Monoclinic Ta4Co6AgCu from first principles

The starting structure is that of TaCo2 (P6_3/mmc), with 1/8 of the Co replaced by Ag and 1/8 of the Co replaced by Cu in one ordered arrangement.

How was it computed?
We optimised the atoms and lattice with plane-wave PBEsol, keeping the symmetry. For comparison we relaxed it with the machine-learned potential PET-OMat-S.

Computing times, on virtual CPUs of a shared Intel Xeon (Granite Rapids) server
Method | k-points | One run
PBEsol | 7×7×4 | 54 s on 8 CPUs
r2SCAN | 7×7×4 | 6.8 min on 1 CPU
PET-OMat-S | n/a | under 1 s on 1 CPU
One run is the wall time to compute the 12-atom cell from scratch, at fixed geometry with those k-points, plus any analysis of its bands, orbitals and charges, which differs between methods.

A machine-learned potential finds that this structure, once disturbed, distorts and gains at least 7 meV per atom. The density of states is a broadened average over interpolated bands, and can be 20% or more from the value at the Fermi level itself. The properties listed below are for a state with no moment on Co.

What does the calculation predict?
Property | Method and value
Formation energy (eV/atom) | PBEsol gives −0.032, PET-OMat-S gives −0.007
Volume per atom (Å³) | PBEsol gives 12.94, PET-OMat-S gives 13.46
Density of states within 0.4 eV of E_F (states/eV per atom) | PBEsol gives 1.25

It has no band gap in PBEsol, and the states at the Fermi level are mainly Co d and Ta d.

What is known of its stability?
At 0 K, PET-OMat-S finds it unstable, with imaginary vibration at the zone centre (down to 67i cm⁻¹).

Where are the atoms?
The crystal is monoclinic, Cm (No. 8), with a = 8.370 Å, b = 4.818 Å, c = 7.703 Å, β = 90.3°. Its sites are Co 2a (0.173, 0, 0.257), 4b (0.417, 0.252, 0.245), 4b (0.085, 0.254, 0.747), 2a (0.025, 0, 0.005); Cu 2a (0.002, 0, 0.495); Ag 2a (0.833, 0, 0.756); Ta 2a (0.660, 0, 0.425), 2a (0.331, 0, 0.561), 2a (0.651, 0, 0.061), 2a (0.322, 0, 0.957).